Trigonal Ga3AlBi4 from first principles

This crystal was modelled from Ga3AlSb4 (R3m; itself made from GaSb by substitution) by replacing Sb by Bi.

PBEsol: plane-wave DFT (our DFT code), gave the structure
PET-OMAD-S: machine-learned potential, relaxed for itself

Computing times, on virtual CPUs of a shared Intel Xeon (Granite Rapids) server
Method | k-points | One run
PBEsol (our DFT code) | 10×10×10 | 4 min on 2 CPUs
LAK (VASP) | 10×10×10 | not given
HSEsol (our DFT code) | 6×6×6 | 5 min on 8 CPUs
PET-OMAD-S | n/a | under 1 s on 1 CPU
One run is the wall time to compute the 8-atom cell from scratch, at fixed geometry with those k-points, plus any analysis of its bands, orbitals and charges, which differs between methods.

The density of states is a broadened average over interpolated bands, and can be 20% or more from the value at the Fermi level itself.

The crystal is trigonal, R3m (No. 160, hexagonal axes), with a = 4.484 Å, c = 43.863 Å. Its sites are Al 3a (0, 0, 0.2501); Ga 3a (0, 0, 0.0003), 3a (0, 0, 0.7501), 3a (0, 0, 0.4998); Bi 3a (0, 0, 0.6876), 3a (0, 0, 0.4373), 3a (0, 0, 0.1872), 3a (0, 0, 0.9377).

At 0 K, PET-OMAD-S finds no imaginary vibration in a supercell of 32 atoms. In PBEsol it is unstable against its elements.

Property | Method and value
Formation energy (eV/atom) | PBEsol gives 0.068, PET-OMAD-S gives 0.072
Volume per atom (Å³) | PBEsol gives 31.82, PET-OMAD-S gives 31.76
Bulk modulus (GPa) | PET-OMAD-S gives 40
Density of states at E_F (states/eV per atom) | PBEsol gives 0.08

It has no band gap in PBEsol. Local-orbital PBE in the program SIESTA disagrees on the volume per atom, giving 34.07 Å³.